Relaxed structures: KNaAg2Se2

In KNaAg2Se2, every K atom was replaced by Li, Rb or Cs. Each began in the structure of KNaAg2Se2, and the atoms and the lattice relaxed within its symmetry.

KNaAg2Se2 (P-3m1), relaxed in PBEsol+D3 (GPAW):
{"group": "P-3m1", "cell": {"a": 4.446, "c": 8.034}, "sites": [["Ag", "2d", "1/3", "2/3", 0.301], ["K", "1a", 0, 0, 0], ["Na", "1b", 0, 0, 0.5], ["Se", "2d", "1/3", "2/3", 0.7286]]}

KNaAg2Se2 (P-3m1), relaxed in MS-PBEl (VASP):
{"group": "P-3m1", "cell": {"a": 4.514, "c": 8.802}, "sites": [["Ag", "2d", "1/3", "2/3", 0.2859], ["K", "1a", 0, 0, 0], ["Na", "1b", 0, 0, 0.5], ["Se", "2d", "1/3", "2/3", 0.7275]]}

LiNaAg2Se2 (P-3m1), unstable to distortion according to a learned potential, relaxed in PBEsol (Quantum ESPRESSO):
{"group": "P-3m1", "cell": {"a": 4.393, "c": 7.161}, "sites": [["Ag", "2d", "1/3", "2/3", 0.148], ["Li", "1a", 0, 0, 0], ["Na", "1b", 0, 0, 0.5], ["Se", "2d", "1/3", "2/3", 0.7484]]}

LiNaAg2Se2 (P-3m1), unstable to distortion according to a learned potential, relaxed in r2SCAN (VASP):
{"group": "P-3m1", "cell": {"a": 4.446, "c": 7.195}, "sites": [["Ag", "2d", "1/3", "2/3", 0.1583], ["Li", "1a", 0, 0, 0], ["Na", "1b", 0, 0, 0.5], ["Se", "2d", "1/3", "2/3", 0.749]]}

LiNaAg2Se2 (P-3m1), unstable to distortion according to a learned potential, relaxed in MS-PBEl (VASP):
{"group": "P-3m1", "cell": {"a": 4.442, "c": 7.348}, "sites": [["Ag", "2d", "1/3", "2/3", 0.147], ["Li", "1a", 0, 0, 0], ["Na", "1b", 0, 0, 0.5], ["Se", "2d", "1/3", "2/3", 0.7527]]}

RbNaAg2Se2 (P-3m1), relaxed in MS-PBEl (VASP):
{"group": "P-3m1", "cell": {"a": 4.532, "c": 9.105}, "sites": [["Ag", "2d", "1/3", "2/3", 0.2965], ["Na", "1b", 0, 0, 0.5], ["Rb", "1a", 0, 0, 0], ["Se", "2d", "1/3", "2/3", 0.7182]]}

CsNaAg2Se2 (P-3m1), relaxed in PBEsol+D3 (GPAW):
{"group": "P-3m1", "cell": {"a": 4.476, "c": 8.697}, "sites": [["Ag", "2d", "1/3", "2/3", 0.3251], ["Cs", "1a", 0, 0, 0], ["Na", "1b", 0, 0, 0.5], ["Se", "2d", "1/3", "2/3", 0.7064]]}

CsNaAg2Se2 (P-3m1), relaxed in MS-PBEl (VASP):
{"group": "P-3m1", "cell": {"a": 4.554, "c": 9.409}, "sites": [["Ag", "2d", "1/3", "2/3", 0.308], ["Cs", "1a", 0, 0, 0], ["Na", "1b", 0, 0, 0.5], ["Se", "2d", "1/3", "2/3", 0.7078]]}

RbNaAg2Se2 (P-3m1), held on the lattice of KNaAg2Se2, relaxed in HSE06 (VASP):
{"group": "P-3m1", "cell": {"a": 4.536, "c": 8.468}, "sites": [["Ag", "2d", "1/3", "2/3", 0.3088], ["Na", "1b", 0, 0, 0.5], ["Rb", "1a", 0, 0, 0], ["Se", "2d", "1/3", "2/3", 0.7168]]}

RbNaAg2Se2 (P-3m1), held on the lattice of KNaAg2Se2, relaxed in PBEsol (Quantum ESPRESSO):
{"group": "P-3m1", "cell": {"a": 4.469, "c": 8.334}, "sites": [["Ag", "2d", "1/3", "2/3", 0.308], ["Na", "1b", 0, 0, 0.5], ["Rb", "1a", 0, 0, 0], ["Se", "2d", "1/3", "2/3", 0.7184]]}

RbNaAg2Se2 (P-3m1), held on the lattice of KNaAg2Se2, relaxed in r2SCAN (VASP):
{"group": "P-3m1", "cell": {"a": 4.53, "c": 8.278}, "sites": [["Ag", "2d", "1/3", "2/3", 0.3121], ["Na", "1b", 0, 0, 0.5], ["Rb", "1a", 0, 0, 0], ["Se", "2d", "1/3", "2/3", 0.7163]]}

RbNaAg2Se2 (P-3m1), held on the lattice of KNaAg2Se2, relaxed in MS-PBEl (VASP):
{"group": "P-3m1", "cell": {"a": 4.514, "c": 8.803}, "sites": [["Ag", "2d", "1/3", "2/3", 0.3007], ["Na", "1b", 0, 0, 0.5], ["Rb", "1a", 0, 0, 0], ["Se", "2d", "1/3", "2/3", 0.7175]]}
